Fe2PtSn (F-43m)

Fe2PtSn was derived from Fe2CoGe (F-43m) by replacing Ge by Sn, then replacing Co by Pt.

How was it computed?
We optimised the atoms and lattice with plane-wave r2SCAN in our DFT code, keeping the symmetry. We then ran PBEsol+SOC (VASP) on the result. For comparison we relaxed it with the hybrid HSE06 (our DFT code) and PBEsol (our DFT code).

Computing times, on virtual CPUs of a shared AMD EPYC server
Method | k-points | One run
r2SCAN (our DFT code) | 12×12×12 | 70 s on 1 CPU
r2SCAN (VASP) | 12×12×12 | not given
PBEsol (our DFT code) | 12×12×12 | 44 s on 1 CPU
PBEsol+SOC (VASP) | 12×12×12 | not given
LAK (VASP) | 12×12×12 | not given
TM (VASP) | 12×12×12 | not given
HSEsol (our DFT code) | 10×10×10 | 78 s on 12 CPUs
HSE06 (our DFT code) | 10×10×10 | 48 s on 12 CPUs
RPA@PBEsol (VASP) | n/a | not given
PBEsol+DMFT (w2dynamics) | 16×16×16 | not given
One run is the wall time to compute the 4-atom cell from scratch, at fixed geometry with those k-points, plus any analysis of its bands, orbitals and charges, which differs between methods. The RPA's time for a cell covers about twenty starts of its program, on the primitive cell and several k-meshes, which count as one run. DMFT's k-points and times are for primitive cells, which can have fewer atoms, and one run covers its bands and all the iterations of its loop.

HSE06 tends to make a metal's bands too wide and its moments too large, so a GGA is often nearer to measurement. The density of states is a broadened average over interpolated bands, and can be 20% or more from the value at the Fermi level itself. Bulk Fe2PtSn was computed with parallel spins. At its relaxed geometry under PBEsol, the lower of two antiparallel starts ends about 75 meV per magnetic atom higher, and no other order was tried.

Where are the atoms?
The crystal is cubic (F-43m). Its primitive cell in POSCAR format:
Fe2PtSn
1.0
0 3.1075 3.1075
3.1075 0 3.1075
3.1075 3.1075 0
Fe Pt Sn
2 1 1
Direct
0 0 0
0.75 0.75 0.75
0.5 0.5 0.5
0.25 0.25 0.25

What does the calculation predict?
Formation energy (eV/atom): r2SCAN gives −0.116, HSE06 gives −0.263, PBEsol gives −0.052
Spin moment per atom (μB): r2SCAN gives 1.42, HSE06 gives 1.53, PBEsol gives 1.33, PBEsol+SOC gives 1.35
Volume per atom (Å³): r2SCAN gives 15.00, HSE06 gives 15.23, PBEsol gives 14.57
Bulk modulus (GPa): PBEsol gives 178
Density of states at E_F (states/eV per atom): r2SCAN gives 0.40, HSE06 gives 0.33, PBEsol gives 0.62, PBEsol+SOC gives 0.61
Shear modulus (GPa): PBEsol gives 32

It has no band gap in r2SCAN. It has none in HSEsol or HSE06 either. The hybrid HSEsol in our DFT code disagrees on the shear modulus, giving 52 GPa. Dynamical mean-field theory (PBEsol+DMFT in w2dynamics; U = 6.6 eV and J = 0.82 eV on Fe d) describes the paramagnet at 600 K. Such results depend on U and J. The paramagnet is a bad metal, in which d electrons of Fe scatter too strongly to form quasiparticles, so it has no mass enhancement. It has unscreened d moments of up to 2.7 μB.

What is known of its stability?
At 0 K, r2SCAN finds no imaginary vibration at the zone centre, though HSE06 finds it unstable, with imaginary vibration at the zone centre (down to 144i cm⁻¹). The RPA's numerical error is about 5 meV per atom in a crystal with a clear gap and 15 in one without (40 in a magnetic metal), or at times three times that, so it doesn't resolve smaller differences. Its formation energies count from magnetic elements whose own energies can be 0.1 to 0.2 eV per atom off. In RPA@PBEsol (VASP), at the r2SCAN geometry and so with some strain energy, this crystal's formation energy from the elements is −0.161 eV/atom.